Relaxed structures: LaAuOS

In LaAuOS, one O atom in 8 was replaced by N or Cl. All runs used one cell of 32 atoms, in which the atoms and the lattice relaxed.

LaAuOS (Cmme), relaxed in optPBE-vdW (VASP):
{"group": "Cmme", "cell": {"a": 5.906, "b": 5.911, "c": 9.117}, "sites": [["Au", "4c", 0, 0, 0], ["La", "4g", 0, 0.25, 0.3677], ["O", "4b", 0.25, 0, 0.5], ["S", "4g", 0, 0.25, 0.7921]]}

LaAuOS (Cmme), relaxed in r2SCAN+rVV10 (our DFT code):
{"group": "Cmme", "cell": {"a": 5.834, "b": 5.835, "c": 9.027}, "sites": [["Au", "4e", 0.25, 0.25, 0], ["La", "4g", 0, 0.25, 0.3666], ["O", "4b", 0.25, 0, 0.5], ["S", "4g", 0, 0.25, 0.7936]]}

N substituting for O in LaAuOS (Cmme), 1 in 8, relaxed in r2SCAN (our DFT code):
{"group": "F222", "cell": {"a": 11.626, "b": 11.831, "c": 18.348}, "sites": [["Au", "8j", 0.1246, 0.25, 0.25], ["Au", "8j", 0.1259, 0.25, 0.75], ["Au", "16k", 0.1249, 0.0004, 0.75], ["La", "16k", 0.1225, 0.1226, 0.436], ["La", "16k", 0.1251, 0.125, 0.935], ["N", "4b", 0, 0, 0.5], ["O", "4a", 0, 0, 0], ["O", "8e", 0.2463, 0, 0], ["O", "8f", 0, 0.2468, 0], ["O", "8h", 0.25, 0.25, 0.5024], ["S", "16k", 0.1245, 0.1247, 0.1498], ["S", "16k", 0.1249, 0.1254, 0.6494]]}

N substituting for O in LaAuOS (Cmme), 1 in 8, relaxed in PBEsol (our DFT code):
{"group": "F222", "cell": {"a": 11.484, "b": 11.695, "c": 18.059}, "sites": [["Au", "8j", 0.1246, 0.25, 0.25], ["Au", "8j", 0.1258, 0.25, 0.75], ["Au", "16k", 0.1249, 0.0005, 0.7499], ["La", "16k", 0.1228, 0.1229, 0.435], ["La", "16k", 0.1251, 0.1249, 0.9339], ["N", "4b", 0, 0, 0.5], ["O", "4a", 0, 0, 0], ["O", "8e", 0.2464, 0, 0], ["O", "8f", 0, 0.2469, 0], ["O", "8h", 0.25, 0.25, 0.5024], ["S", "16k", 0.1244, 0.1253, 0.6478], ["S", "16k", 0.1247, 0.1246, 0.1485]]}

N substituting for O in LaAuOS (Cmme), 1 in 8, relaxed in optPBE-vdW (VASP):
{"group": "F222", "cell": {"a": 11.716, "b": 11.936, "c": 18.367}, "sites": [["Au", "8j", 0.1245, 0.25, 0.25], ["Au", "8j", 0.1259, 0.25, 0.75], ["Au", "16k", 0.1249, 0.0004, 0.75], ["La", "16k", 0.1226, 0.1226, 0.4358], ["La", "16k", 0.1251, 0.1251, 0.9349], ["N", "4b", 0, 0, 0.5], ["O", "4a", 0, 0, 0], ["O", "8e", 0.2463, 0, 0], ["O", "8f", 0, 0.2469, 0], ["O", "8h", 0.25, 0.25, 0.5023], ["S", "16k", 0.1246, 0.1247, 0.1482], ["S", "16k", 0.1247, 0.1253, 0.6478]]}

N substituting for O in LaAuOS (Cmme), 1 in 8, relaxed in r2SCAN+rVV10 (our DFT code):
{"group": "F222", "cell": {"a": 11.559, "b": 11.777, "c": 18.194}, "sites": [["Au", "8j", 0.1246, 0.25, 0.25], ["Au", "8j", 0.1259, 0.25, 0.75], ["Au", "16k", 0.1249, 0.0003, 0.7499], ["La", "16k", 0.1227, 0.1228, 0.4352], ["La", "16k", 0.1251, 0.125, 0.9342], ["N", "4b", 0, 0, 0.5], ["O", "4a", 0, 0, 0], ["O", "8e", 0.2462, 0, 0], ["O", "8f", 0, 0.2468, 0], ["O", "8h", 0.25, 0.25, 0.5024], ["S", "16k", 0.1247, 0.1253, 0.6485], ["S", "16k", 0.1247, 0.1247, 0.1489]]}

N substituting for O in LaAuOS (Cmme), 1 in 8, relaxed in HSE06 (our DFT code):
{"group": "F222", "cell": {"a": 11.654, "b": 11.802, "c": 18.42}, "sites": [["Au", "8j", 0.1246, 0.25, 0.25], ["Au", "8j", 0.1258, 0.25, 0.75], ["Au", "16k", 0.1249, 0.0004, 0.7499], ["La", "16k", 0.1222, 0.1224, 0.437], ["La", "16k", 0.1252, 0.1251, 0.936], ["N", "4b", 0, 0, 0.5], ["O", "4a", 0, 0, 0], ["O", "8e", 0.2463, 0, 0], ["O", "8f", 0, 0.2468, 0], ["O", "8h", 0.25, 0.25, 0.5025], ["S", "16k", 0.1243, 0.1245, 0.1506], ["S", "16k", 0.125, 0.1255, 0.6501]]}

Cl substituting for O in LaAuOS (Cmme), 1 in 8, relaxed in r2SCAN (our DFT code):
{"group": "F222", "cell": {"a": 11.787, "b": 11.907, "c": 18.21}, "sites": [["Au", "8f", 0, 0.1239, 0], ["Au", "8f", 0, 0.127, 0.5], ["Au", "16k", 0.246, 0.1246, 0.497], ["Cl", "4c", 0.25, 0.25, 0.25], ["La", "16k", 0.1123, 0.1115, 0.3263], ["La", "16k", 0.125, 0.1258, 0.8147], ["O", "4d", 0.25, 0.25, 0.75], ["O", "8g", 0, 0, 0.2537], ["O", "8i", 0.25, 0.0014, 0.75], ["O", "8j", 0.001, 0.25, 0.75], ["S", "16k", 0.1241, 0.1253, 0.102], ["S", "16k", 0.1252, 0.1278, 0.6028]]}

Cl substituting for O in LaAuOS (Cmme), 1 in 8, relaxed in PBEsol (our DFT code):
{"group": "F222", "cell": {"a": 11.661, "b": 11.736, "c": 17.953}, "sites": [["Au", "8f", 0, 0.1242, 0], ["Au", "8f", 0, 0.1266, 0.5], ["Au", "16k", 0.2472, 0.1247, 0.4977], ["Cl", "4c", 0.25, 0.25, 0.25], ["La", "16k", 0.1123, 0.1122, 0.3269], ["La", "16k", 0.1251, 0.1253, 0.8156], ["O", "4d", 0.25, 0.25, 0.75], ["O", "8g", 0, 0, 0.253], ["O", "8i", 0.25, 0.0005, 0.75], ["O", "8j", 0.0003, 0.25, 0.75], ["S", "16k", 0.1243, 0.1264, 0.1031], ["S", "16k", 0.1256, 0.1282, 0.6037]]}

Cl substituting for O in LaAuOS (Cmme), 1 in 8, relaxed in optPBE-vdW (VASP):
{"group": "F222", "cell": {"a": 11.897, "b": 11.957, "c": 18.291}, "sites": [["Au", "8f", 0, 0.1241, 0], ["Au", "8f", 0, 0.1266, 0.5], ["Au", "16k", 0.246, 0.1246, 0.4965], ["Cl", "4c", 0.25, 0.25, 0.25], ["La", "16k", 0.1117, 0.1119, 0.3263], ["La", "16k", 0.1253, 0.1255, 0.8148], ["O", "4d", 0.25, 0.25, 0.75], ["O", "8g", 0, 0, 0.2534], ["O", "8i", 0.25, 0.0011, 0.75], ["O", "8j", 0.0011, 0.25, 0.75], ["S", "16k", 0.1235, 0.1254, 0.1037], ["S", "16k", 0.1255, 0.128, 0.6044]]}

Cl substituting for O in LaAuOS (Cmme), 1 in 8, relaxed in r2SCAN+rVV10 (our DFT code):
{"group": "F222", "cell": {"a": 11.73, "b": 11.818, "c": 18.11}, "sites": [["Au", "8f", 0, 0.124, 0], ["Au", "8f", 0, 0.1268, 0.5], ["Au", "16k", 0.247, 0.1247, 0.4973], ["Cl", "4c", 0.25, 0.25, 0.25], ["La", "16k", 0.1123, 0.112, 0.3268], ["La", "16k", 0.125, 0.1254, 0.8153], ["O", "4d", 0.25, 0.25, 0.75], ["O", "8g", 0, 0, 0.2535], ["O", "8i", 0.25, 0.0006, 0.75], ["O", "8j", 0.0004, 0.25, 0.75], ["S", "16k", 0.124, 0.1259, 0.1029], ["S", "16k", 0.1258, 0.1284, 0.6032]]}

Cl substituting for O in LaAuOS (Cmme), 1 in 8, relaxed in HSE06 (our DFT code):
{"group": "F222", "cell": {"a": 11.757, "b": 11.93, "c": 18.221}, "sites": [["Au", "8f", 0, 0.1242, 0], ["Au", "8f", 0, 0.1265, 0.5], ["Au", "16k", 0.2486, 0.1247, 0.4988], ["Cl", "4c", 0.25, 0.25, 0.25], ["La", "16k", 0.1128, 0.1109, 0.3255], ["La", "16k", 0.1247, 0.1262, 0.814], ["O", "4d", 0.25, 0.25, 0.75], ["O", "8g", 0, 0, 0.2538], ["O", "8i", 0.25, 0.0016, 0.75], ["O", "8j", 0.001, 0.25, 0.75], ["S", "16k", 0.1247, 0.1267, 0.6023], ["S", "16k", 0.1249, 0.1262, 0.1018]]}
